Relaxed structures: In2O3

Biaxial strain was applied to In2O3 in the (001) plane. Positive strain is tensile. The atoms and the rest of the lattice relaxed, so that the only stress is the imposed one.

In2O3 (C2/m), -3% biaxial strain in the (001) plane, relaxed in r2SCAN (VASP):
{"group": "C2/m", "cell": {"a": 13.289, "b": 3.211, "c": 8.5, "beta": 100.2}, "sites": [["In", "4i", 0.03, 0.5, 0.8197], ["In", "4i", 0.1343, 0, 0.4849], ["In", "4i", 0.1926, 0, 0.1399], ["O", "2a", 0, 0, 0], ["O", "4i", 0.0258, 0, 0.6545], ["O", "4i", 0.1298, 0.5, 0.2715], ["O", "4i", 0.1718, 0.5, 0.9614], ["O", "4i", 0.2088, 0.5, 0.6181]]}

In2O3 (C2/m), -3% biaxial strain in the (001) plane, relaxed in PBEsol (VASP):
{"group": "C2/m", "cell": {"a": 13.216, "b": 3.217, "c": 8.513, "beta": 100.17}, "sites": [["In", "4i", 0.0298, 0.5, 0.8192], ["In", "4i", 0.1348, 0, 0.485], ["In", "4i", 0.1917, 0, 0.1388], ["O", "2a", 0, 0, 0], ["O", "4i", 0.0251, 0, 0.6541], ["O", "4i", 0.1304, 0.5, 0.2707], ["O", "4i", 0.1719, 0.5, 0.9609], ["O", "4i", 0.2091, 0.5, 0.6179]]}

In2O3 (C2/m), -1.5% biaxial strain in the (001) plane, relaxed in r2SCAN (VASP):
{"group": "C2/m", "cell": {"a": 13.495, "b": 3.26, "c": 8.409, "beta": 100.91}, "sites": [["In", "4i", 0.0297, 0.5, 0.8202], ["In", "4i", 0.1342, 0, 0.4867], ["In", "4i", 0.1927, 0, 0.1401], ["O", "2a", 0, 0, 0], ["O", "4i", 0.0272, 0, 0.6561], ["O", "4i", 0.1287, 0.5, 0.2743], ["O", "4i", 0.1721, 0.5, 0.9636], ["O", "4i", 0.209, 0.5, 0.6188]]}

In2O3 (C2/m), -1.5% biaxial strain in the (001) plane, relaxed in PBEsol (VASP):
{"group": "C2/m", "cell": {"a": 13.42, "b": 3.267, "c": 8.418, "beta": 100.89}, "sites": [["In", "4i", 0.0294, 0.5, 0.8197], ["In", "4i", 0.1346, 0, 0.4867], ["In", "4i", 0.1918, 0, 0.1392], ["O", "2a", 0, 0, 0], ["O", "4i", 0.0263, 0, 0.6557], ["O", "4i", 0.1294, 0.5, 0.2733], ["O", "4i", 0.1722, 0.5, 0.963], ["O", "4i", 0.2093, 0.5, 0.6184]]}

In2O3 (C2/m), +1.5% biaxial strain in the (001) plane, relaxed in r2SCAN (VASP):
{"group": "C2/m", "cell": {"a": 13.907, "b": 3.359, "c": 8.174, "beta": 100.86}, "sites": [["In", "4i", 0.033, 0.5, 0.8161], ["In", "4i", 0.1409, 0, 0.493], ["In", "4i", 0.1875, 0, 0.1362], ["O", "2a", 0, 0, 0], ["O", "4i", 0.042, 0, 0.661], ["O", "4i", 0.1197, 0.5, 0.2884], ["O", "4i", 0.1729, 0.5, 0.9707], ["O", "4i", 0.2194, 0.5, 0.6251]]}

In2O3 (C2/m), +1.5% biaxial strain in the (001) plane, relaxed in PBEsol (VASP):
{"group": "C2/m", "cell": {"a": 13.829, "b": 3.366, "c": 8.201, "beta": 101.46}, "sites": [["In", "4i", 0.0316, 0.5, 0.8175], ["In", "4i", 0.1381, 0, 0.4915], ["In", "4i", 0.1886, 0, 0.1372], ["O", "2a", 0, 0, 0], ["O", "4i", 0.0363, 0, 0.6596], ["O", "4i", 0.1226, 0.5, 0.2847], ["O", "4i", 0.1732, 0.5, 0.9697], ["O", "4i", 0.2159, 0.5, 0.6227]]}

In2O3 (C2/m), +3% biaxial strain in the (001) plane, relaxed in r2SCAN (VASP):
{"group": "C2/m", "cell": {"a": 14.112, "b": 3.409, "c": 8.079, "beta": 100.96}, "sites": [["In", "4i", 0.0341, 0.5, 0.8129], ["In", "4i", 0.1456, 0, 0.4971], ["In", "4i", 0.184, 0, 0.1323], ["O", "2a", 0, 0, 0], ["O", "4i", 0.0507, 0, 0.6654], ["O", "4i", 0.1155, 0.5, 0.2961], ["O", "4i", 0.1729, 0.5, 0.9731], ["O", "4i", 0.2248, 0.5, 0.6289]]}

In2O3 (C2/m), +3% biaxial strain in the (001) plane, relaxed in PBEsol (VASP):
{"group": "C2/m", "cell": {"a": 14.034, "b": 3.416, "c": 8.079, "beta": 101.05}, "sites": [["In", "4i", 0.0338, 0.5, 0.8131], ["In", "4i", 0.1448, 0, 0.4964], ["In", "4i", 0.1838, 0, 0.1324], ["O", "2a", 0, 0, 0], ["O", "4i", 0.0481, 0, 0.6639], ["O", "4i", 0.1167, 0.5, 0.2944], ["O", "4i", 0.1732, 0.5, 0.9724], ["O", "4i", 0.2238, 0.5, 0.6279]]}

In2O3 (C2/m), +3% biaxial strain in the (001) plane, other dimensions held, relaxed in r2SCAN (VASP):
{"group": "C2/m", "cell": {"a": 14.111, "b": 3.409, "c": 8.325, "beta": 101.82}, "sites": [["In", "4i", 0.0346, 0.5, 0.8143], ["In", "4i", 0.1438, 0, 0.496], ["In", "4i", 0.1848, 0, 0.1351], ["O", "2a", 0, 0, 0], ["O", "4i", 0.0507, 0, 0.666], ["O", "4i", 0.1154, 0.5, 0.2962], ["O", "4i", 0.1729, 0.5, 0.9773], ["O", "4i", 0.2246, 0.5, 0.627]]}

In2O3 (C2/m), +3% biaxial strain in the (001) plane, other dimensions held, relaxed in PBEsol (VASP):
{"group": "C2/m", "cell": {"a": 14.033, "b": 3.416, "c": 8.336, "beta": 101.89}, "sites": [["In", "4i", 0.0338, 0.5, 0.8151], ["In", "4i", 0.1423, 0, 0.4947], ["In", "4i", 0.1853, 0, 0.1355], ["O", "2a", 0, 0, 0], ["O", "4i", 0.0464, 0, 0.6638], ["O", "4i", 0.1174, 0.5, 0.2927], ["O", "4i", 0.1733, 0.5, 0.9759], ["O", "4i", 0.2226, 0.5, 0.6253]]}
